Relaxed structures: PbSnTe2

Films of PbSnTe2 with (11-20) faces were cut to different thicknesses. Each has the bulk's composition, and bare surfaces. Indices refer to the conventional cell of the ordered crystal (R-3m). On the cubic axes of the simpler crystal in which Sn and Pb aren't told apart, (11-20) is of the type {110}. The in-plane lattice was held at the bulk's, and all atoms relaxed.

PbSnTe2 (R-3m), relaxed in LDA (VASP):
{"group": "R-3m", "cell": {"a": 4.464, "c": 21.905}, "sites": [["Pb", "3a", 0, 0, 0], ["Sn", "3b", 0, 0, 0.5], ["Te", "6c", 0, 0, 0.2474]]}

The (11-20) surface of PbSnTe2 (R-3m), 4.5 Å film, relaxed in LDA (VASP):
8
Lattice="7.7434 0.0002 0 -2.5741 7.2915 0 0 0 15.2321" pbc="T T F"
Te 1.349 1.866 6.488
Te 3.821 5.426 6.488
Sn 3.872 0 6.795
Pb -1.287 3.646 6.815
Pb 0 0 8.417
Sn 2.585 3.646 8.437
Te 5.108 1.78 8.745
Te 0.062 5.511 8.745

The (11-20) surface of PbSnTe2 (R-3m), 6.7 Å film, relaxed in LDA (VASP):
12
Lattice="7.7434 0.0002 0 -2.5741 7.2915 0 0 0 17.4643" pbc="T T F"
Te 1.367 1.861 6.583
Pb -1.287 3.646 6.584
Te 3.802 5.431 6.583
Sn 3.872 0 6.65
Pb 0 0 8.732
Te 5.13 1.828 8.732
Sn 2.585 3.646 8.732
Te 0.04 5.464 8.732
Sn 3.872 0 10.814
Te 1.367 1.861 10.881
Pb -1.287 3.646 10.88
Te 3.802 5.431 10.881

The (11-20) surface of PbSnTe2 (R-3m), 8.9 Å film, relaxed in LDA (VASP):
16
Lattice="7.7434 0.0002 0 -2.5741 7.2915 0 0 0 19.6964" pbc="T T F"
Te 1.355 1.852 6.417
Te 3.814 5.439 6.417
Pb -1.287 3.646 6.75
Sn 3.872 0 6.796
Pb 0 0 8.406
Sn 2.585 3.646 8.389
Te 5.12 1.811 8.75
Te 0.049 5.481 8.75
Te 1.336 1.835 10.946
Te 3.833 5.457 10.946
Sn 3.872 0 11.307
Pb -1.287 3.646 11.291
Pb 0 0 12.946
Sn 2.585 3.646 12.9
Te 5.101 1.794 13.279
Te 0.068 5.498 13.279
